Relaxed structures: TiTa2Ru4Al

Films of TiTa2Ru4Al with (110) faces were cut to different thicknesses. Each has the bulk's composition, and bare surfaces. The in-plane lattice was held at the bulk's, and all atoms relaxed.

TiTa2Ru4Al (P4/mmm), relaxed in PBEsol:
{"group": "P4/mmm", "cell": {"a": 3.086, "c": 12.236}, "sites": [["Al", "1b", 0, 0, 0.5], ["Ru", "2h", 0.5, 0.5, 0.1227], ["Ru", "2h", 0.5, 0.5, 0.3786], ["Ta", "2g", 0, 0, 0.2531], ["Ti", "1a", 0, 0, 0]]}

The (110) surface of TiTa2Ru4Al (P4/mmm), 4.4 Å film, relaxed in r2SCAN:
16
Lattice="12.2894 0 0 0 4.3866 0 0 0 15.1838" pbc="T T F"
Al 6.145 2.193 6.45
Ti 0 2.193 6.542
Ta 3.169 2.193 6.511
Ta 9.12 2.193 6.511
Ru 1.55 0 6.649
Ru 4.628 0 6.618
Ru 7.661 0 6.618
Ru 10.739 0 6.649
Ru 1.55 2.193 8.534
Ru 10.739 2.193 8.534
Ti 0 0 8.642
Ru 4.628 2.193 8.566
Ru 7.661 2.193 8.566
Ta 3.169 0 8.673
Al 6.145 0 8.734
Ta 9.12 0 8.673

The (110) surface of TiTa2Ru4Al (P4/mmm), 4.4 Å film, relaxed in PBEsol:
16
Lattice="12.2361 0 0 0 4.3648 0 0 0 15.1838" pbc="T T F"
Al 6.118 2.182 6.42
Ta 3.156 2.182 6.513
Ta 9.08 2.182 6.513
Ru 4.615 0 6.627
Ru 7.621 0 6.627
Ti 0 2.182 6.551
Ru 1.542 0 6.657
Ru 10.694 0 6.657
Ru 1.542 2.182 8.527
Ru 10.694 2.182 8.527
Ti 0 0 8.633
Ru 4.615 2.182 8.557
Ru 7.621 2.182 8.557
Ta 3.156 0 8.671
Ta 9.08 0 8.671
Al 6.118 0 8.764

The (110) surface of TiTa2Ru4Al (P4/mmm), 6.6 Å film, relaxed in r2SCAN:
24
Lattice="12.2894 0 0 0 4.3866 0 0 0 17.3677" pbc="T T F"
Al 6.145 2.193 6.331
Ti 0 2.193 6.494
Ta 3.206 2.193 6.461
Ta 9.083 2.193 6.461
Ru 1.553 0 6.635
Ru 4.671 0 6.615
Ru 7.619 0 6.615
Ru 10.736 0 6.635
Ti 0 0 8.684
Ta 3.13 0 8.684
Al 6.145 0 8.684
Ta 9.159 0 8.684
Ru 1.526 2.193 8.684
Ru 4.611 2.193 8.684
Ru 7.679 2.193 8.684
Ru 10.764 2.193 8.684
Ru 1.553 0 10.733
Ru 10.736 0 10.733
Ru 4.671 0 10.753
Ru 7.619 0 10.753
Ti 0 2.193 10.873
Ta 3.206 2.193 10.907
Ta 9.083 2.193 10.907
Al 6.145 2.193 11.037

The (110) surface of TiTa2Ru4Al (P4/mmm), 6.6 Å film, relaxed in PBEsol:
24
Lattice="12.2361 0 0 0 4.3648 0 0 0 17.3677" pbc="T T F"
Al 6.118 2.182 6.32
Ti 0 2.182 6.508
Ta 3.185 2.182 6.473
Ta 9.051 2.182 6.473
Ru 1.542 0 6.646
Ru 4.649 0 6.62
Ru 7.587 0 6.62
Ru 10.694 0 6.646
Ti 0 0 8.684
Ta 3.114 0 8.684
Al 6.118 0 8.684
Ta 9.122 0 8.684
Ru 1.512 2.182 8.684
Ru 4.594 2.182 8.684
Ru 7.642 2.182 8.684
Ru 10.724 2.182 8.684
Ru 1.542 0 10.721
Ru 4.649 0 10.748
Ru 7.587 0 10.748
Ru 10.694 0 10.721
Ti 0 2.182 10.859
Ta 3.185 2.182 10.894
Ta 9.051 2.182 10.894
Al 6.118 2.182 11.047

The (110) surface of TiTa2Ru4Al (P4/mmm), 8.7 Å film, relaxed in r2SCAN:
32
Lattice="12.2894 0 0 0 4.3866 0 0 0 19.5515" pbc="T T F"
Ti 0 2.193 6.425
Ta 3.192 2.193 6.434
Al 6.145 2.193 6.357
Ta 9.097 2.193 6.434
Ru 1.551 0 6.64
Ru 4.678 0 6.636
Ru 7.612 0 6.636
Ru 10.738 0 6.64
Ti 0 0 8.63
Ta 3.131 0 8.638
Ta 9.158 0 8.638
Al 6.145 0 8.715
Ru 1.529 2.193 8.66
Ru 4.626 2.193 8.682
Ru 7.663 2.193 8.682
Ru 10.76 2.193 8.66
Al 6.145 2.193 10.837
Ru 1.529 0 10.892
Ru 4.626 0 10.869
Ru 7.663 0 10.869
Ru 10.76 0 10.892
Ti 0 2.193 10.921
Ta 3.131 2.193 10.914
Ta 9.158 2.193 10.914
Ru 1.551 2.193 12.911
Ru 4.678 2.193 12.916
Ru 7.612 2.193 12.916
Ru 10.738 2.193 12.911
Ti 0 0 13.126
Ta 3.192 0 13.117
Ta 9.097 0 13.117
Al 6.145 0 13.194

The (110) surface of TiTa2Ru4Al (P4/mmm), 8.7 Å film, relaxed in PBEsol:
32
Lattice="12.2361 0 0 0 4.3648 0 0 0 19.5515" pbc="T T F"
Al 6.118 2.182 6.349
Ta 3.171 2.182 6.45
Ta 9.065 2.182 6.45
Ti 0 2.182 6.453
Ru 4.653 0 6.644
Ru 7.583 0 6.644
Ru 1.54 0 6.653
Ru 10.696 0 6.653
Ti 0 0 8.64
Ta 3.114 0 8.646
Ta 9.122 0 8.646
Al 6.118 0 8.717
Ru 1.516 2.182 8.665
Ru 4.607 2.182 8.682
Ru 7.629 2.182 8.682
Ru 10.72 2.182 8.665
Al 6.118 2.182 10.835
Ru 1.516 0 10.887
Ru 4.607 0 10.869
Ru 7.629 0 10.869
Ru 10.72 0 10.887
Ti 0 2.182 10.911
Ta 3.114 2.182 10.906
Ta 9.122 2.182 10.906
Ru 1.54 2.182 12.898
Ru 4.653 2.182 12.908
Ru 7.583 2.182 12.908
Ru 10.696 2.182 12.898
Ti 0 0 13.099
Ta 3.171 0 13.102
Ta 9.065 0 13.102
Al 6.118 0 13.203

The (110) surface of TiTa2Ru4Al (P4/mmm), 10.9 Å film, relaxed in r2SCAN:
40
Lattice="12.2894 0 0 0 4.3866 0 0 0 21.7354" pbc="T T F"
Al 6.145 2.193 6.334
Ti 0 2.193 6.404
Ta 3.194 2.193 6.41
Ta 9.095 2.193 6.41
Ru 1.547 0 6.636
Ru 4.678 0 6.639
Ru 7.611 0 6.639
Ru 10.742 0 6.636
Ti 0 0 8.611
Ta 3.131 0 8.61
Ta 9.158 0 8.61
Al 6.145 0 8.724
Ru 1.528 2.193 8.671
Ru 4.625 2.193 8.695
Ru 7.664 2.193 8.695
Ru 10.761 2.193 8.671
Ru 1.523 0 10.868
Ru 4.63 0 10.868
Ru 7.659 0 10.868
Ru 10.767 0 10.868
Ti 0 2.193 10.868
Ta 3.133 2.193 10.868
Al 6.145 2.193 10.868
Ta 9.156 2.193 10.868
Al 6.145 0 13.012
Ru 4.625 2.193 13.041
Ru 7.664 2.193 13.041
Ti 0 0 13.124
Ta 3.131 0 13.125
Ta 9.158 0 13.125
Ru 1.528 2.193 13.064
Ru 10.761 2.193 13.064
Ru 1.547 0 15.099
Ru 4.678 0 15.097
Ru 7.611 0 15.097
Ru 10.742 0 15.099
Ti 0 2.193 15.331
Ta 3.194 2.193 15.325
Ta 9.095 2.193 15.325
Al 6.145 2.193 15.402

The (110) surface of TiTa2Ru4Al (P4/mmm), 10.9 Å film, relaxed in PBEsol:
40
Lattice="12.2361 0 0 0 4.3648 0 0 0 21.7354" pbc="T T F"
Al 6.118 2.182 6.336
Ti 0 2.182 6.445
Ta 3.174 2.182 6.441
Ta 9.062 2.182 6.441
Ru 1.535 0 6.657
Ru 4.658 0 6.655
Ru 7.578 0 6.655
Ru 10.701 0 6.657
Ti 0 0 8.633
Ta 3.114 0 8.628
Ta 9.122 0 8.628
Al 6.118 0 8.732
Ru 1.514 2.182 8.675
Ru 4.61 2.182 8.7
Ru 7.626 2.182 8.7
Ru 10.722 2.182 8.675
Ru 1.51 0 10.868
Ru 4.612 0 10.868
Ru 7.625 0 10.868
Ru 10.726 0 10.868
Ti 0 2.182 10.868
Ta 3.11 2.182 10.868
Al 6.118 2.182 10.868
Ta 9.126 2.182 10.868
Al 6.118 0 13.003
Ru 4.61 2.182 13.035
Ru 7.626 2.182 13.035
Ti 0 0 13.103
Ta 3.114 0 13.108
Ta 9.122 0 13.108
Ru 1.514 2.182 13.061
Ru 10.722 2.182 13.061
Ru 1.535 0 15.078
Ru 4.658 0 15.08
Ru 7.578 0 15.08
Ru 10.701 0 15.078
Ti 0 2.182 15.29
Ta 3.174 2.182 15.295
Ta 9.062 2.182 15.295
Al 6.118 2.182 15.4
